Fe3GaO (Pm-3m)

Fe3GaO was derived from Fe3GaN (Pm-3m) by replacing N by O.

VASP relaxed the cell in PBEsol, with PBE PAW potentials (O, Fe, Ga_d), a 520 eV cutoff, Gaussian smearing of 0.1 eV. That geometry also served for r2SCAN (VASP).

Computing times, on virtual CPUs of a shared server
Method | k-points | One run
PBEsol (VASP) | 11×11×11 | 1.9 min on 1 CPU
r2SCAN (VASP) | 11×11×11 | 4.9 min on 1 CPU
One run is the wall time to compute the 5-atom cell from scratch, at fixed geometry with those k-points, plus any analysis of its bands, orbitals and charges, which differs between methods.

A machine-learned potential finds that this structure, once disturbed, distorts and gains at least 24 meV per atom. The density of states is a broadened average over interpolated bands, and can be 20% or more from the value at the Fermi level itself. Bulk Fe3GaO was computed with parallel spins. At its relaxed geometry under PBEsol, the lower of two antiparallel starts ends about 95 meV per magnetic atom higher, and no other order was tried.

{"space_group": "Pm-3m (No. 221)", "abc_angstrom": [3.772, 3.772, 3.772], "angles": [90, 90, 90], "sites": [["O", "1a", 0, 0, 0], ["Fe", "3d", 0, 0, 0.5], ["Ga", "1b", 0.5, 0.5, 0.5]]}

Property | PBEsol | r2SCAN
Formation energy (eV/atom) | −0.308 | n/a
Spin moment per atom (μB) | 1.05 | 1.34
Volume per atom (Å³) | 10.73 | n/a
Density of states at E_F (states/eV per atom) | 0.79 | 0.65

It has no band gap in PBEsol, and the states at the Fermi level are mainly Fe d.